Sn5Ge3O8 (Cm)

The starting structure is that of SnO (Cmc2_1), with 3/8 of the Sn replaced by Ge in one ordered arrangement.

Structure relaxed by rVV10 in a DFT program. Also run on that structure: the hybrid HSE06 and r2SCAN+rVV10.

Computing times, on virtual CPUs of a shared Intel Xeon (Granite Rapids) server
Method | k-points | One run
rVV10 | 7×7×7 | 4.3 min on 4 CPUs
r2SCAN+rVV10 | 7×7×7 | 8.4 min on 2 CPUs
HSE06 | 4×4×4 | 5.7 min on 8 CPUs
One run is the wall time to compute the 16-atom cell from scratch, at fixed geometry with those k-points, plus any analysis of its bands, orbitals and charges, which differs between methods.

A machine-learned potential finds that this structure, once disturbed, distorts and gains at least 86 meV per atom. The HSE06 k-mesh misses a band edge, which was reached by a step of 0.29 eV along the rVV10 bands. In rVV10, the conduction edge lies off the points of symmetry and was only roughly located, which at times puts the electron mass 10% or more off. The geometry comes from the rVV10 functional, which tends to make lattice constants too large, by up to about 3%.

The crystal is monoclinic (Cm). Its primitive cell in fractional coordinates:
a, b, c = 4.533, 5.338, 12.449 Å; α, β, γ = 74.08°, 100.49°, 90°
O 0.5279 0.9941 0.0557
O 0.7734 0.842 0.5468
O 0.5889 0.3666 0.1778
O 0.8369 0.2646 0.6738
O 0.0243 0.5287 0.0485
O 0.2758 0.1301 0.5517
O 0.0925 0.8252 0.185
O 0.3342 0.58 0.6684
Ge 0.0086 0.9201 0.0173
Ge 0.2553 0.799 0.5106
Ge 0.1083 0.4362 0.2166
Sn 0.4975 0.4292 0.995
Sn 0.7471 0.2681 0.4943
Sn 0.6201 0.9269 0.2402
Sn 0.862 0.6268 0.724
Sn 0.3641 0.1455 0.7281

Property | Method and value
Band gap (eV) | rVV10 gives 1.63, HSE06 gives 2.46, r2SCAN+rVV10 gives 1.91
Formation energy (eV/atom) | rVV10 gives −1.296
Volume per atom (Å³) | rVV10 gives 17.78
Harmonic-mean electron mass (m_e) | rVV10 gives 0.427, r2SCAN+rVV10 gives 0.413
Harmonic-mean hole mass (m_e) | rVV10 gives 1.91, r2SCAN+rVV10 gives 1.79

In rVV10 the gap is indirect; the valence edge is mainly O p and Sn s; the conduction edge is mainly Sn p and Ge p.